Relaxed structures: ScFe2Al4

One point defect at a time was put into ScFe2Al4: Sc-on-Al antisite; Sc vacancy. The perfect cell has 28 atoms. Its lattice was held, and the atoms relaxed.

A neutral Sc-on-Al antisite in ScFe2Al4 (I4/mmm), 28-atom cell, spin-polarized, relaxed in r2SCAN:
{"group": "Imm2", "cell": {"a": 9.111, "b": 10.005, "c": 9.111}, "sites": [["Al", "2a", 0, 0, 0.6836], ["Al", "2b", 0, 0.5, 0.3047], ["Al", "2b", 0, 0.5, 0.7021], ["Al", "4c", 0.2003, 0.5, 0.5061], ["Al", "4c", 0.2072, 0, 0.4999], ["Al", "4d", 0, 0.249, 0.7998], ["Al", "4d", 0, 0.2599, 0.1996], ["Al", "8e", 0.1992, 0.2492, 0.002], ["Fe", "8e", 0.2436, 0.3722, 0.7525], ["Fe", "8e", 0.2473, 0.1236, 0.7537], ["Sc", "2a", 0, 0, 0.2863], ["Sc", "2a", 0, 0, 0.9794], ["Sc", "2b", 0, 0.5, 0.0016], ["Sc", "4d", 0, 0.251, 0.4993]]}

A neutral Sc-on-Al antisite in ScFe2Al4 (I4/mmm), 28-atom cell, spin-polarized, relaxed in PBEsol:
{"group": "Imm2", "cell": {"a": 8.965, "b": 9.953, "c": 8.965}, "sites": [["Al", "2a", 0, 0, 0.687], ["Al", "2b", 0, 0.5, 0.3051], ["Al", "2b", 0, 0.5, 0.7034], ["Al", "4c", 0.2014, 0.5, 0.5058], ["Al", "4c", 0.2057, 0, 0.4987], ["Al", "4d", 0, 0.2486, 0.7995], ["Al", "4d", 0, 0.2589, 0.2004], ["Al", "8e", 0.1997, 0.2491, 0.002], ["Fe", "8e", 0.2444, 0.3717, 0.7528], ["Fe", "8e", 0.2478, 0.1238, 0.7529], ["Sc", "2a", 0, 0, 0.2828], ["Sc", "2a", 0, 0, 0.9811], ["Sc", "2b", 0, 0.5, 0.0026], ["Sc", "4d", 0, 0.2501, 0.4992]]}

A neutral Sc vacancy in ScFe2Al4 (I4/mmm), 28-atom cell, spin-polarized, relaxed in r2SCAN:
{"group": "I4/mmm", "cell": {"a": 9.111, "c": 10.005}, "sites": [["Al", "8i", 0, 0.2589, 0], ["Al", "8j", 0, 0.3232, 0.5], ["Al", "16n", 0, 0.2003, 0.2587], ["Fe", "16m", 0.2497, 0.2497, 0.3746], ["Sc", "2b", 0, 0, 0.5], ["Sc", "4d", 0, 0.5, 0.25]]}

A neutral Sc vacancy in ScFe2Al4 (I4/mmm), 28-atom cell, spin-polarized, relaxed in PBEsol:
{"group": "I4/mmm", "cell": {"a": 8.965, "c": 9.953}, "sites": [["Al", "8i", 0, 0.2538, 0], ["Al", "8j", 0, 0.3245, 0.5], ["Al", "16n", 0, 0.2004, 0.2584], ["Fe", "16m", 0.2498, 0.2498, 0.3743], ["Sc", "2b", 0, 0, 0.5], ["Sc", "4d", 0, 0.5, 0.25]]}
